Relaxed structures: WMoS2Se2

One point defect at a time was put into WMoS2Se2: Mo vacancy; W vacancy. The perfect cell has 24 atoms. Its lattice was held, and the atoms relaxed.

A neutral Mo vacancy in WMoS2Se2 (P-6m2), 24-atom cell, relaxed in PBE+D3(BJ):
{"group": "P-6m2", "cell": {"a": 6.421, "c": 12.459}, "sites": [["Mo", "3j", 0.1694, 0.3388, 0], ["S", "2i", "2/3", "1/3", 0.3753], ["S", "6n", 0.1666, 0.3331, 0.3751], ["Se", "2h", "1/3", "2/3", 0.1377], ["Se", "6n", 0.3472, 0.1736, 0.1323], ["W", "1d", "1/3", "2/3", 0.5], ["W", "3k", 0.3333, 0.1667, 0.5]]}
